Relaxed structures: Ba4LaRu3O12

In Ba4LaRu3O12, one Ru atom in 6 (site 1 of 2) was replaced by Mn or Fe. All runs used one cell of 40 atoms, in which the atoms and the lattice relaxed.

Ba4LaRu3O12 (C2/m), spin-polarized, relaxed in r2SCAN:
{"group": "C2/m", "cell": {"a": 10.267, "b": 5.926, "c": 10.783, "beta": 111.78}, "sites": [["Ba", "4i", 0.1308, 0, 0.3933], ["Ba", "4i", 0.2293, 0.5, 0.1592], ["La", "2a", 0, 0, 0], ["O", "4i", 0.1236, 0.5, 0.3934], ["O", "4i", 0.2475, 0, 0.1079], ["O", "8j", 0.0071, 0.2655, 0.8429], ["O", "8j", 0.1164, 0.2722, 0.6375], ["Ru", "2d", 0, 0.5, 0.5], ["Ru", "4i", 0.0688, 0.5, 0.7543]]}

Ba4LaRu3O12 (C2/m), spin-polarized, relaxed in PBEsol (doubtful):
{"group": "C2/m", "cell": {"a": 10.171, "b": 5.868, "c": 10.712, "beta": 111.97}, "sites": [["Ba", "4i", 0.1294, 0, 0.3914], ["Ba", "4i", 0.2299, 0.5, 0.1592], ["La", "2a", 0, 0, 0], ["O", "4i", 0.1261, 0.5, 0.3971], ["O", "4i", 0.2475, 0, 0.1086], ["O", "8j", 0.0053, 0.2648, 0.8422], ["O", "8j", 0.1148, 0.2686, 0.6347], ["Ru", "2d", 0, 0.5, 0.5], ["Ru", "4i", 0.0672, 0.5, 0.7528]]}

Mn substituting for Ru (site 1 of 2) in Ba4LaRu3O12 (C2/m), 1 in 6, spin-polarized, relaxed in r2SCAN:
{"group": "C2/m", "cell": {"a": 10.259, "b": 5.919, "c": 20.13, "beta": 96.94}, "sites": [["Ba", "4i", 0.0986, 0.5, 0.3307], ["Ba", "4i", 0.1041, 0, 0.8342], ["Ba", "4i", 0.1827, 0, 0.0504], ["Ba", "4i", 0.1848, 0.5, 0.5533], ["La", "4i", 0.2463, 0, 0.2499], ["Mn", "2b", 0, 0.5, 0], ["O", "4i", 0.0533, 0, 0.303], ["O", "4i", 0.0661, 0.5, 0.8084], ["O", "4i", 0.1698, 0.5, 0.0511], ["O", "4i", 0.1779, 0, 0.5539], ["O", "8j", 0.0472, 0.228, 0.4312], ["O", "8j", 0.0492, 0.2772, 0.937], ["O", "8j", 0.1594, 0.265, 0.1701], ["O", "8j", 0.1668, 0.2352, 0.6719], ["Ru", "2c", 0, 0, 0.5], ["Ru", "4i", 0.0549, 0.5, 0.1266], ["Ru", "4i", 0.06, 0, 0.6274]]}

Mn substituting for Ru (site 1 of 2) in Ba4LaRu3O12 (C2/m), 1 in 6, spin-polarized, relaxed in PBEsol:
{"group": "C2/m", "cell": {"a": 10.151, "b": 5.859, "c": 20.026, "beta": 96.77}, "sites": [["Ba", "4i", 0.0987, 0.5, 0.3306], ["Ba", "4i", 0.1037, 0, 0.8363], ["Ba", "4i", 0.1825, 0, 0.0504], ["Ba", "4i", 0.1849, 0.5, 0.5544], ["La", "4i", 0.2476, 0, 0.2495], ["Mn", "2b", 0, 0.5, 0], ["O", "4i", 0.0565, 0, 0.305], ["O", "4i", 0.0623, 0.5, 0.8065], ["O", "4i", 0.1718, 0.5, 0.0505], ["O", "4i", 0.1784, 0, 0.5521], ["O", "8j", 0.0478, 0.2314, 0.4331], ["O", "8j", 0.0494, 0.2752, 0.9366], ["O", "8j", 0.1625, 0.2636, 0.1696], ["O", "8j", 0.1669, 0.2361, 0.671], ["Ru", "2c", 0, 0, 0.5], ["Ru", "4i", 0.0564, 0.5, 0.1262], ["Ru", "4i", 0.0598, 0, 0.6265]]}

Fe substituting for Ru (site 1 of 2) in Ba4LaRu3O12 (C2/m), 1 in 6, spin-polarized, relaxed in r2SCAN:
{"group": "C2/m", "cell": {"a": 10.24, "b": 5.917, "c": 20.126, "beta": 97.01}, "sites": [["Ba", "4i", 0.0966, 0, 0.8293], ["Ba", "4i", 0.1056, 0.5, 0.335], ["Ba", "4i", 0.183, 0.5, 0.55], ["Ba", "4i", 0.1856, 0, 0.0537], ["Fe", "2c", 0, 0, 0.5], ["La", "4i", 0.2447, 0.5, 0.7488], ["O", "4i", 0.0511, 0.5, 0.8026], ["O", "4i", 0.0654, 0, 0.3074], ["O", "4i", 0.1677, 0, 0.5508], ["O", "4i", 0.1784, 0.5, 0.0537], ["O", "8j", 0.0466, 0.2727, 0.9308], ["O", "8j", 0.051, 0.221, 0.4362], ["O", "8j", 0.1591, 0.2345, 0.6695], ["O", "8j", 0.1686, 0.2644, 0.1717], ["Ru", "2b", 0, 0.5, 0], ["Ru", "4i", 0.0522, 0, 0.6256], ["Ru", "4i", 0.0613, 0.5, 0.1278]]}

Fe substituting for Ru (site 1 of 2) in Ba4LaRu3O12 (C2/m), 1 in 6, spin-polarized, relaxed in PBEsol:
{"group": "C2/m", "cell": {"a": 10.142, "b": 5.852, "c": 19.998, "beta": 96.54}, "sites": [["Ba", "4i", 0.0972, 0.5, 0.3291], ["Ba", "4i", 0.1023, 0, 0.835], ["Ba", "4i", 0.1825, 0, 0.0508], ["Ba", "4i", 0.185, 0.5, 0.5547], ["Fe", "2b", 0, 0.5, 0], ["La", "4i", 0.2475, 0, 0.2491], ["O", "4i", 0.0542, 0, 0.304], ["O", "4i", 0.06, 0.5, 0.8051], ["O", "4i", 0.1695, 0.5, 0.0495], ["O", "4i", 0.1783, 0, 0.5516], ["O", "8j", 0.047, 0.2314, 0.4326], ["O", "8j", 0.0491, 0.2777, 0.9368], ["O", "8j", 0.1639, 0.2632, 0.1693], ["O", "8j", 0.1683, 0.2359, 0.6708], ["Ru", "2c", 0, 0, 0.5], ["Ru", "4i", 0.0565, 0.5, 0.1257], ["Ru", "4i", 0.0607, 0, 0.6266]]}
